Relaxed structures: Nb

Hydrostatic pressure was applied to Nb. The atoms and the lattice relaxed at each pressure.

Nb (Im-3m), at 2 GPa, relaxed in PBEsol (VASP):
{"group": "Im-3m", "cell": {"a": 3.259}, "sites": [["Nb", "2a", 0, 0, 0]]}

Nb (Im-3m), at 2 GPa, relaxed in r2SCAN (GPAW):
{"group": "Im-3m", "cell": {"a": 3.291}, "sites": [["Nb", "2a", 0, 0, 0]]}

Nb (Im-3m), at 2 GPa, relaxed in vdW-DF-cx (SIESTA):
{"group": "Im-3m", "cell": {"a": 3.271}, "sites": [["Nb", "2a", 0, 0, 0]]}

Nb (Im-3m), at 4 GPa, relaxed in PBEsol (VASP):
{"group": "Im-3m", "cell": {"a": 3.248}, "sites": [["Nb", "2a", 0, 0, 0]]}

Nb (Im-3m), at 4 GPa, relaxed in r2SCAN (GPAW):
{"group": "Im-3m", "cell": {"a": 3.28}, "sites": [["Nb", "2a", 0, 0, 0]]}

Nb (Im-3m), at 4 GPa, relaxed in vdW-DF-cx (SIESTA):
{"group": "Im-3m", "cell": {"a": 3.26}, "sites": [["Nb", "2a", 0, 0, 0]]}

Nb (Im-3m), at 6 GPa, relaxed in vdW-DF-cx (SIESTA):
{"group": "Im-3m", "cell": {"a": 3.249}, "sites": [["Nb", "2a", 0, 0, 0]]}

Nb (Im-3m), at 8 GPa, relaxed in PBEsol (VASP):
{"group": "Im-3m", "cell": {"a": 3.227}, "sites": [["Nb", "2a", 0, 0, 0]]}

Nb (Im-3m), at 8 GPa, relaxed in LDA (Quantum ESPRESSO):
{"group": "Im-3m", "cell": {"a": 3.207}, "sites": [["Nb", "2a", 0, 0, 0]]}

Nb (Im-3m), at 8 GPa, relaxed in r2SCAN (GPAW):
{"group": "Im-3m", "cell": {"a": 3.258}, "sites": [["Nb", "2a", 0, 0, 0]]}

Nb (Im-3m), at 8 GPa, relaxed in vdW-DF-cx (SIESTA):
{"group": "Im-3m", "cell": {"a": 3.238}, "sites": [["Nb", "2a", 0, 0, 0]]}
